Relaxed structures: Cu2ZnAlSe4

In Cu2ZnAlSe4, one Al atom in 4 was replaced by Si, Ge or Cd. All runs used one cell of 32 atoms, in which the atoms and the lattice relaxed.

Cu2ZnAlSe4 (I-42m), relaxed in r2SCAN+SOC:
{"group": "I-42m", "cell": {"a": 5.517, "c": 11.352}, "sites": [["Al", "2b", 0, 0, 0.5], ["Cu", "4d", 0, 0.5, 0.25], ["Se", "8i", 0.2465, 0.2465, 0.6272], ["Zn", "2a", 0, 0, 0]]}

Cu2ZnAlSe4 (I-42m), relaxed in HSE06:
{"group": "I-42m", "cell": {"a": 5.51, "c": 11.539}, "sites": [["Al", "2b", 0, 0, 0.5], ["Cu", "4d", 0, 0.5, 0.25], ["Se", "8i", 0.2455, 0.2455, 0.6259], ["Zn", "2a", 0, 0, 0]]}

Cu2ZnAlSe4 (I-42m), relaxed in HSEsol:
{"group": "I-42m", "cell": {"a": 5.448, "c": 11.399}, "sites": [["Al", "2b", 0, 0, 0.5], ["Cu", "4d", 0, 0.5, 0.25], ["Se", "8i", 0.2468, 0.2468, 0.6269], ["Zn", "2a", 0, 0, 0]]}

Si substituting for Al in Cu2ZnAlSe4 (I-42m), 1 in 4, relaxed in r2SCAN:
{"group": "I-4m2", "cell": {"a": 7.806, "c": 22.567}, "sites": [["Al", "2b", 0, 0, 0.5], ["Al", "2c", 0, 0.5, 0.25], ["Al", "2d", 0, 0.5, 0.75], ["Cu", "16j", 0.2463, 0.2495, 0.8749], ["Se", "8i", 0, 0.2385, 0.0615], ["Se", "8i", 0, 0.2451, 0.564], ["Se", "8i", 0, 0.2508, 0.8123], ["Se", "8i", 0, 0.2569, 0.3154], ["Si", "2a", 0, 0, 0], ["Zn", "4e", 0, 0, 0.2529], ["Zn", "4f", 0, 0.5, 0.5029]]}

Si substituting for Al in Cu2ZnAlSe4 (I-42m), 1 in 4, relaxed in PBEsol:
{"group": "I-4m2", "cell": {"a": 7.762, "c": 22.386}, "sites": [["Al", "2b", 0, 0, 0.5], ["Al", "2c", 0, 0.5, 0.25], ["Al", "2d", 0, 0.5, 0.75], ["Cu", "16j", 0.2462, 0.249, 0.8751], ["Se", "8i", 0, 0.2403, 0.0624], ["Se", "8i", 0, 0.2466, 0.5648], ["Se", "8i", 0, 0.2493, 0.813], ["Se", "8i", 0, 0.2558, 0.3163], ["Si", "2a", 0, 0, 0], ["Zn", "4e", 0, 0, 0.2531], ["Zn", "4f", 0, 0.5, 0.5026]]}

Si substituting for Al in Cu2ZnAlSe4 (I-42m), 1 in 4, relaxed in HSE06:
{"group": "I-4m2", "cell": {"a": 7.811, "c": 22.885}, "sites": [["Al", "2b", 0, 0, 0.5], ["Al", "2c", 0, 0.5, 0.25], ["Al", "2d", 0, 0.5, 0.75], ["Cu", "16j", 0.2458, 0.2498, 0.8749], ["Se", "8i", 0, 0.2367, 0.0605], ["Se", "8i", 0, 0.2436, 0.5635], ["Se", "8i", 0, 0.2514, 0.8116], ["Se", "8i", 0, 0.2579, 0.3148], ["Si", "2a", 0, 0, 0], ["Zn", "4e", 0, 0, 0.253], ["Zn", "4f", 0, 0.5, 0.5032]]}

Ge substituting for Al in Cu2ZnAlSe4 (I-42m), 1 in 4, relaxed in r2SCAN:
{"group": "I-4m2", "cell": {"a": 7.828, "c": 22.589}, "sites": [["Al", "2b", 0, 0, 0.5], ["Al", "2c", 0, 0.5, 0.25], ["Al", "2d", 0, 0.5, 0.75], ["Cu", "16j", 0.2483, 0.251, 0.8745], ["Ge", "2a", 0, 0, 0], ["Se", "8i", 0, 0.2457, 0.5637], ["Se", "8i", 0, 0.2465, 0.0644], ["Se", "8i", 0, 0.2524, 0.8128], ["Se", "8i", 0, 0.2552, 0.3144], ["Zn", "4e", 0, 0, 0.2513], ["Zn", "4f", 0, 0.5, 0.5021]]}

Ge substituting for Al in Cu2ZnAlSe4 (I-42m), 1 in 4, relaxed in PBEsol:
{"group": "I-4m2", "cell": {"a": 7.786, "c": 22.407}, "sites": [["Al", "2b", 0, 0, 0.5], ["Al", "2c", 0, 0.5, 0.25], ["Al", "2d", 0, 0.5, 0.75], ["Cu", "16j", 0.2483, 0.2508, 0.8746], ["Ge", "2a", 0, 0, 0], ["Se", "8i", 0, 0.2472, 0.5645], ["Se", "8i", 0, 0.2484, 0.0654], ["Se", "8i", 0, 0.251, 0.8136], ["Se", "8i", 0, 0.2539, 0.3152], ["Zn", "4e", 0, 0, 0.2513], ["Zn", "4f", 0, 0.5, 0.5017]]}

Ge substituting for Al in Cu2ZnAlSe4 (I-42m), 1 in 4, relaxed in HSE06:
{"group": "I-4m2", "cell": {"a": 7.837, "c": 22.877}, "sites": [["Al", "2b", 0, 0, 0.5], ["Al", "2c", 0, 0.5, 0.25], ["Al", "2d", 0, 0.5, 0.75], ["Cu", "16j", 0.2476, 0.2516, 0.8744], ["Ge", "2a", 0, 0, 0], ["Se", "8i", 0, 0.2443, 0.5632], ["Se", "8i", 0, 0.2443, 0.0631], ["Se", "8i", 0, 0.2529, 0.812], ["Se", "8i", 0, 0.2567, 0.314], ["Zn", "4e", 0, 0, 0.2517], ["Zn", "4f", 0, 0.5, 0.5026]]}

Cd substituting for Al in Cu2ZnAlSe4 (I-42m), 1 in 4, relaxed in r2SCAN:
{"group": "I-4m2", "cell": {"a": 7.828, "c": 22.86}, "sites": [["Al", "2b", 0, 0, 0.5], ["Al", "2c", 0, 0.5, 0.25], ["Al", "2d", 0, 0.5, 0.75], ["Cd", "2a", 0, 0, 0], ["Cu", "16j", 0.2453, 0.246, 0.3739], ["Se", "8i", 0, 0.2481, 0.5627], ["Se", "8i", 0, 0.2492, 0.311], ["Se", "8i", 0, 0.2575, 0.8147], ["Se", "8i", 0, 0.2619, 0.0701], ["Zn", "4e", 0, 0, 0.2461], ["Zn", "4f", 0, 0.5, 0.0025]]}

Cd substituting for Al in Cu2ZnAlSe4 (I-42m), 1 in 4, relaxed in PBEsol:
{"group": "I-4m2", "cell": {"a": 7.776, "c": 22.692}, "sites": [["Al", "2b", 0, 0, 0.5], ["Al", "2c", 0, 0.5, 0.25], ["Al", "2d", 0, 0.5, 0.75], ["Cd", "2a", 0, 0, 0], ["Cu", "16j", 0.2457, 0.246, 0.3739], ["Se", "8i", 0, 0.2479, 0.3119], ["Se", "8i", 0, 0.2494, 0.5635], ["Se", "8i", 0, 0.2558, 0.8155], ["Se", "8i", 0, 0.2618, 0.0702], ["Zn", "4e", 0, 0, 0.2463], ["Zn", "4f", 0, 0.5, 0.0022]]}

Cd substituting for Al in Cu2ZnAlSe4 (I-42m), 1 in 4, relaxed in r2SCAN+SOC:
{"group": "I-4m2", "cell": {"a": 7.831, "c": 22.841}, "sites": [["Al", "2b", 0, 0, 0.5], ["Al", "2c", 0, 0.5, 0.25], ["Al", "2d", 0, 0.5, 0.75], ["Cd", "2a", 0, 0, 0], ["Cu", "16j", 0.2454, 0.246, 0.3739], ["Se", "8i", 0, 0.2481, 0.5627], ["Se", "8i", 0, 0.2493, 0.311], ["Se", "8i", 0, 0.2574, 0.8147], ["Se", "8i", 0, 0.2618, 0.07], ["Zn", "4e", 0, 0, 0.2462], ["Zn", "4f", 0, 0.5, 0.0025]]}

Cd substituting for Al in Cu2ZnAlSe4 (I-42m), 1 in 4, relaxed in HSE06:
{"group": "I-4m2", "cell": {"a": 7.818, "c": 23.238}, "sites": [["Al", "2b", 0, 0, 0.5], ["Al", "2c", 0, 0.5, 0.25], ["Al", "2d", 0, 0.5, 0.75], ["Cd", "2a", 0, 0, 0], ["Cu", "16j", 0.2452, 0.2453, 0.3737], ["Se", "8i", 0, 0.2475, 0.5619], ["Se", "8i", 0, 0.2506, 0.3104], ["Se", "8i", 0, 0.2589, 0.8141], ["Se", "8i", 0, 0.2614, 0.0698], ["Zn", "4e", 0, 0, 0.2462], ["Zn", "4f", 0, 0.5, 0.0025]]}

Cd substituting for Al in Cu2ZnAlSe4 (I-42m), 1 in 4, relaxed in HSEsol:
{"group": "I-4m2", "cell": {"a": 7.724, "c": 22.958}, "sites": [["Al", "2b", 0, 0, 0.5], ["Al", "2c", 0, 0.5, 0.25], ["Al", "2d", 0, 0.5, 0.75], ["Cd", "2a", 0, 0, 0], ["Cu", "16j", 0.2453, 0.2454, 0.6262], ["Se", "8i", 0, 0.2485, 0.5625], ["Se", "8i", 0, 0.2492, 0.3109], ["Se", "8i", 0, 0.2576, 0.8146], ["Se", "8i", 0, 0.2617, 0.0699], ["Zn", "4e", 0, 0, 0.2462], ["Zn", "4f", 0, 0.5, 0.0022]]}
